Relaxed structures: Ti5Al

Biaxial strain was applied to Ti5Al in the (001) plane. Positive strain is tensile. The atoms and the rest of the lattice relaxed, so that the only stress is the imposed one.

Ti5Al (Cmmm), relaxed in r2SCAN (VASP):
{"group": "Cmmm", "cell": {"a": 4.069, "b": 12.265, "c": 4.053}, "sites": [["Al", "2c", 0, 0.5, 0.5], ["Ti", "2a", 0, 0, 0], ["Ti", "4i", 0, 0.3341, 0], ["Ti", "4j", 0, 0.1653, 0.5]]}

Ti5Al (Cmmm), relaxed in PBEsol (Quantum ESPRESSO):
{"group": "Cmmm", "cell": {"a": 4.023, "b": 12.149, "c": 4.009}, "sites": [["Al", "2c", 0, 0.5, 0.5], ["Ti", "2a", 0, 0, 0], ["Ti", "4i", 0, 0.3342, 0], ["Ti", "4j", 0, 0.1654, 0.5]]}

Ti5Al (Cmmm), -1.6% biaxial strain in the (001) plane, relaxed in r2SCAN (VASP):
{"group": "Cmmm", "cell": {"a": 4.003, "b": 12.07, "c": 4.128}, "sites": [["Al", "2c", 0, 0.5, 0.5], ["Ti", "2a", 0, 0, 0], ["Ti", "4i", 0, 0.3337, 0], ["Ti", "4j", 0, 0.165, 0.5]]}

Ti5Al (Cmmm), -1.6% biaxial strain in the (001) plane, relaxed in PBEsol (Quantum ESPRESSO):
{"group": "Cmmm", "cell": {"a": 3.959, "b": 11.954, "c": 4.087}, "sites": [["Al", "2c", 0, 0.5, 0.5], ["Ti", "2a", 0, 0, 0], ["Ti", "4i", 0, 0.3339, 0], ["Ti", "4j", 0, 0.1651, 0.5]]}

Ti5Al (Cmmm), -0.8% biaxial strain in the (001) plane, relaxed in r2SCAN (VASP):
{"group": "Cmmm", "cell": {"a": 4.036, "b": 12.168, "c": 4.09}, "sites": [["Al", "2c", 0, 0.5, 0.5], ["Ti", "2a", 0, 0, 0], ["Ti", "4i", 0, 0.3339, 0], ["Ti", "4j", 0, 0.1651, 0.5]]}

Ti5Al (Cmmm), -0.8% biaxial strain in the (001) plane, relaxed in PBEsol (Quantum ESPRESSO):
{"group": "Cmmm", "cell": {"a": 3.991, "b": 12.051, "c": 4.048}, "sites": [["Al", "2c", 0, 0.5, 0.5], ["Ti", "2a", 0, 0, 0], ["Ti", "4i", 0, 0.334, 0], ["Ti", "4j", 0, 0.1652, 0.5]]}

Ti5Al (Cmmm), +0.8% biaxial strain in the (001) plane, relaxed in r2SCAN (VASP):
{"group": "Cmmm", "cell": {"a": 4.101, "b": 12.364, "c": 4.014}, "sites": [["Al", "2c", 0, 0.5, 0.5], ["Ti", "2a", 0, 0, 0], ["Ti", "4i", 0, 0.3344, 0], ["Ti", "4j", 0, 0.1656, 0.5]]}

Ti5Al (Cmmm), +0.8% biaxial strain in the (001) plane, relaxed in PBEsol (Quantum ESPRESSO):
{"group": "Cmmm", "cell": {"a": 4.056, "b": 12.246, "c": 3.969}, "sites": [["Al", "2c", 0, 0.5, 0.5], ["Ti", "2a", 0, 0, 0], ["Ti", "4i", 0, 0.3344, 0], ["Ti", "4j", 0, 0.1657, 0.5]]}

Ti5Al (Cmmm), +1.6% biaxial strain in the (001) plane, relaxed in r2SCAN (VASP):
{"group": "Cmmm", "cell": {"a": 4.133, "b": 12.462, "c": 3.975}, "sites": [["Al", "2c", 0, 0.5, 0.5], ["Ti", "2a", 0, 0, 0], ["Ti", "4i", 0, 0.3347, 0], ["Ti", "4j", 0, 0.1661, 0.5]]}

Ti5Al (Cmmm), +1.6% biaxial strain in the (001) plane, relaxed in PBEsol (Quantum ESPRESSO):
{"group": "Cmmm", "cell": {"a": 4.088, "b": 12.343, "c": 3.929}, "sites": [["Al", "2c", 0, 0.5, 0.5], ["Ti", "2a", 0, 0, 0], ["Ti", "4i", 0, 0.3346, 0], ["Ti", "4j", 0, 0.1662, 0.5]]}

Ti5Al (Cmmm), +1.6% biaxial strain in the (001) plane, other dimensions held, relaxed in r2SCAN (VASP):
{"group": "Cmmm", "cell": {"a": 4.133, "b": 12.462, "c": 4.052}, "sites": [["Al", "2c", 0, 0.5, 0.5], ["Ti", "2a", 0, 0, 0], ["Ti", "4i", 0, 0.3342, 0], ["Ti", "4j", 0, 0.1658, 0.5]]}

Ti5Al (Cmmm), +1.6% biaxial strain in the (001) plane, other dimensions held, relaxed in PBEsol (Quantum ESPRESSO):
{"group": "Cmmm", "cell": {"a": 4.088, "b": 12.343, "c": 4.009}, "sites": [["Al", "2c", 0, 0.5, 0.5], ["Ti", "2a", 0, 0, 0], ["Ti", "4i", 0, 0.3342, 0], ["Ti", "4j", 0, 0.1659, 0.5]]}
